Relaxed structures: In2B3N5

In In2B3N5, every N atom was replaced by P or As. Each began in the structure of In2B3N5, and the atoms and the lattice relaxed within its symmetry.

In2B3N5 (Imm2), relaxed in PBE+D3 (CP2K):
{"group": "Imm2", "cell": {"a": 2.88, "b": 14.283, "c": 4.428}, "sites": [["B", "2a", 0, 0, 0.979], ["B", "4d", 0, 0.2016, 0.0262], ["In", "4d", 0, 0.3879, 0.995], ["N", "2b", 0, 0.5, 0.2975], ["N", "4d", 0, 0.0987, 0.1462], ["N", "4d", 0, 0.2744, 0.3194]]}

In2B3P5 (Imm2), relaxed in PBEsol (VASP):
{"group": "Imm2", "cell": {"a": 3.469, "b": 17.579, "c": 5.258}, "sites": [["B", "2a", 0, 0, 0.009], ["B", "4d", 0, 0.2037, 0.9894], ["In", "4d", 0, 0.3904, 0.9985], ["P", "2b", 0, 0.5, 0.707], ["P", "4d", 0, 0.1001, 0.8295], ["P", "4d", 0, 0.2796, 0.6996]]}

In2B3P5 (Imm2), relaxed in PBE+D3 (CP2K):
{"group": "Imm2", "cell": {"a": 3.49, "b": 17.643, "c": 5.29}, "sites": [["B", "2a", 0, 0, 0.009], ["B", "4d", 0, 0.2037, 0.9888], ["In", "4d", 0, 0.3909, 0.9994], ["P", "2b", 0, 0.5, 0.7055], ["P", "4d", 0, 0.1, 0.8298], ["P", "4d", 0, 0.2798, 0.6998]]}

In2B3As5 (Imm2), relaxed in PBEsol (VASP):
{"group": "Imm2", "cell": {"a": 3.652, "b": 18.442, "c": 5.478}, "sites": [["As", "2a", 0, 0, 0.7123], ["As", "4d", 0, 0.2194, 0.7015], ["As", "4d", 0, 0.4001, 0.8239], ["B", "2b", 0, 0.5, 0.0099], ["B", "4d", 0, 0.2968, 0.9892], ["In", "4d", 0, 0.1097, 0.9993]]}

In2B3As5 (Imm2), relaxed in PBE+D3 (CP2K):
{"group": "Imm2", "cell": {"a": 3.686, "b": 18.583, "c": 5.52}, "sites": [["As", "2a", 0, 0, 0.2899], ["As", "4d", 0, 0.2188, 0.2969], ["As", "4d", 0, 0.4001, 0.1766], ["B", "2b", 0, 0.5, 0.9912], ["B", "4d", 0, 0.2967, 0.0107], ["In", "4d", 0, 0.1088, 0.0003]]}
